Computed properties of MgZnSiO4 (Cm)

The starting structure is that of MgGa2O4 (R3m), with Ga replaced by equal parts of Zn and Si in one ordered arrangement.

r2SCAN: meta-GGA DFT (VASP), gave the structure
HSE03: hybrid DFT (VASP), at the r2SCAN geometry
PBEsol: plane-wave DFT (VASP), relaxed for itself

Computing times, on virtual CPUs of a shared Intel Xeon server
Method | k-points | One run
r2SCAN (VASP) | 5×5×5 | not given
r2SCAN (GPAW) | 5×5×5 | 9.1 min on 8 CPUs
PBEsol (VASP) | 5×5×5 | not given
LAK (VASP) | 5×5×5 | not given
HSE03 (VASP) | 3×3×3 | not given
One run is the wall time to compute the 14-atom cell from scratch, at fixed geometry with those k-points, plus any analysis of its bands, orbitals and charges, which differs between methods.

Method | Band gap (eV) | Formation energy (eV/atom) | Volume per atom (Å³) | Harmonic-mean electron mass (m_e)
r2SCAN | 3.03 | −2.503 | 11.12 | 0.398
HSE03 | 3.91 | n/a | n/a | n/a
PBEsol | 2.34 | −2.331 | 11.18 | 0.369

In r2SCAN the gap is indirect; the valence edge is mainly O p; the conduction edge is mainly O s and Zn s.

At 0 K, the machine-learned potential SevenNet-0+D3(BJ) finds no imaginary vibration in a supercell of 56 atoms.

The crystal is monoclinic (Cm). Its primitive cell in fractional coordinates:
a, b, c = 5.897, 5.897, 7.029 Å; α, β, γ = 126.24°, 126.24°, 61.17°
O 0.4682 0.0271 0.7137
O 0.9833 0.9833 0.2206
O 0.0271 0.4682 0.7137
O 0.5564 0.5564 0.9053
O 0.4619 0.4619 0.1712
O 0.1221 0.5625 0.3623
O 0.1088 0.1088 0.8966
O 0.5625 0.1221 0.3623
Mg 0.7348 0.7348 0.8789
Mg 0.001 0.001 0.533
Si 0.3818 0.3818 0.8574
Si 0.2966 0.2966 0.1881
Zn 0.3897 0.9058 0.3485
Zn 0.9058 0.3897 0.3485

Zn has 4 O at 1.91 to 2.07 Å; Si has 4 O at 1.56 to 1.76 Å.